Computed properties of Zr4MoN3 (P63/mmc)

This crystal was built from Ti4AlN3 (P63/mmc) by replacing Ti by Cr, then replacing Al by Mo, then replacing Cr by Zr.

The geometry is from r2SCAN (VASP, 520 eV cutoff) under symmetry constraints. Single-point runs followed with AM05+SOC (VASP). Values from PBEsol (VASP) and the machine-learned potential MACE-MPA-0 follow a separate relaxation.

Computing times, on virtual CPUs of a shared Intel Xeon server
Method | k-points | One run
r2SCAN (VASP) | 11×11×1 | not given
r2SCAN (GPAW) | 11×11×1 | 9.8 min on 8 CPUs
PBEsol (VASP) | 11×11×1 | not given
AM05+SOC (VASP) | 11×11×1 | not given
LAK (VASP) | 11×11×1 | not given
mBEEF (VASP) | 11×11×1 | not given
HSE06 (VASP) | 6×6×1 | not given
MACE-MPA-0 | n/a | under 1 s on 1 CPU
One run is the wall time to compute the 16-atom cell from scratch, at fixed geometry with those k-points, plus any analysis of its bands, orbitals and charges, which differs between methods.

A machine-learned potential finds that this structure, once disturbed, distorts and gains at least 25 meV per atom. The density of states is a broadened average over interpolated bands, and can be 20% or more from the value at the Fermi level itself.

data_Zr4MoN3
_symmetry_space_group_name_H-M 'P63/mmc'
_symmetry_Int_Tables_number 194
_cell_length_a 3.236
_cell_length_b 3.236
_cell_length_c 24.739
_cell_angle_alpha 90
_cell_angle_beta 90
_cell_angle_gamma 120
loop_
_atom_site_label
_atom_site_fract_x
_atom_site_fract_y
_atom_site_fract_z
N1 0 0 0
N2 0.6667 0.3333 0.1061
Mo1 0.3333 0.6667 0.25
Zr1 0 0 0.1626
Zr2 0.3333 0.6667 0.0542

Property | r2SCAN | PBEsol | AM05+SOC | MACE-MPA-0
Formation energy (eV/atom) | −1.383 | −1.361 | n/a | −1.237
Volume per atom (Å³) | 14.02 | 13.73 | n/a | 13.96
Density of states within 0.4 eV of E_F (states/eV per atom) | 0.56 | 0.64 | 0.61 | n/a

It has no band gap in r2SCAN, and the states at the Fermi level are mainly Mo d and Zr d.

At 0 K, MACE-MPA-0 finds a vibration that is very soft or unstable.